Relaxed structures: Ti3Sn

In Ti3Sn, every Sn atom was replaced by Cd or Sb. Each began in the structure of Ti3Sn, and the atoms and the lattice relaxed within its symmetry.

Ti3Sn (Cmcm), relaxed in LDA (GPAW):
{"group": "Cmcm", "cell": {"a": 5.624, "b": 10.26, "c": 4.645}, "sites": [["Sn", "4c", 0, 0.3326, 0.25], ["Ti", "4c", 0, 0.1772, 0.75], ["Ti", "8g", 0.2403, 0.0735, 0.25]]}

Ti3Sn (Cmcm), relaxed in r2SCAN+SOC (our DFT code):
{"group": "Cmcm", "cell": {"a": 5.733, "b": 10.489, "c": 4.736}, "sites": [["Sn", "4c", 0, 0.3326, 0.25], ["Ti", "4c", 0, 0.1787, 0.75], ["Ti", "8g", 0.2417, 0.0732, 0.25]]}

Ti3Sn (Cmcm), relaxed in HSE03 (our DFT code):
{"group": "Cmcm", "cell": {"a": 5.709, "b": 10.471, "c": 4.726}, "sites": [["Sn", "4c", 0, 0.3324, 0.25], ["Ti", "4c", 0, 0.1795, 0.75], ["Ti", "8g", 0.2428, 0.0726, 0.25]]}

Ti3Sn (Cmcm), relaxed in vdW-DF2 (SIESTA):
{"group": "Cmcm", "cell": {"a": 5.914, "b": 10.712, "c": 4.835}, "sites": [["Sn", "4c", 0, 0.3326, 0.25], ["Ti", "4c", 0, 0.173, 0.75], ["Ti", "8g", 0.2376, 0.0731, 0.25]]}

Ti3Cd (P63/mmc), relaxed in r2SCAN (our DFT code):
{"group": "P6_3/mmc", "cell": {"a": 5.841, "c": 4.814}, "sites": [["Cd", "2c", "1/3", "2/3", 0.25], ["Ti", "6h", 0.1662, 0.3325, 0.75]]}

Ti3Cd (P63/mmc), relaxed in PBEsol (our DFT code):
{"group": "P6_3/mmc", "cell": {"a": 5.776, "c": 4.769}, "sites": [["Cd", "2c", "1/3", "2/3", 0.25], ["Ti", "6h", 0.1655, 0.331, 0.75]]}

Ti3Cd (P63/mmc), relaxed in LDA (GPAW):
{"group": "P6_3/mmc", "cell": {"a": 5.699, "c": 4.709}, "sites": [["Cd", "2c", "1/3", "2/3", 0.25], ["Ti", "6h", 0.1657, 0.3314, 0.75]]}

Ti3Cd (P63/mmc), relaxed in r2SCAN+SOC (our DFT code):
{"group": "P6_3/mmc", "cell": {"a": 5.84, "c": 4.814}, "sites": [["Cd", "2c", "1/3", "2/3", 0.25], ["Ti", "6h", 0.1663, 0.3325, 0.75]]}

Ti3Cd (P63/mmc), relaxed in HSE06 (our DFT code):
{"group": "P6_3/mmc", "cell": {"a": 5.84, "c": 4.805}, "sites": [["Cd", "2c", "1/3", "2/3", 0.25], ["Ti", "6h", 0.1675, 0.335, 0.75]]}

Ti3Cd (P63/mmc), relaxed in HSE03 (our DFT code):
{"group": "P6_3/mmc", "cell": {"a": 5.845, "c": 4.81}, "sites": [["Cd", "2c", "1/3", "2/3", 0.25], ["Ti", "6h", 0.1666, 0.3333, 0.75]]}

Ti3Cd (P63/mmc), relaxed in vdW-DF2 (SIESTA):
{"group": "P6_3/mmc", "cell": {"a": 5.983, "c": 4.907}, "sites": [["Cd", "2c", "1/3", "2/3", 0.25], ["Ti", "6h", 0.1628, 0.3255, 0.75]]}
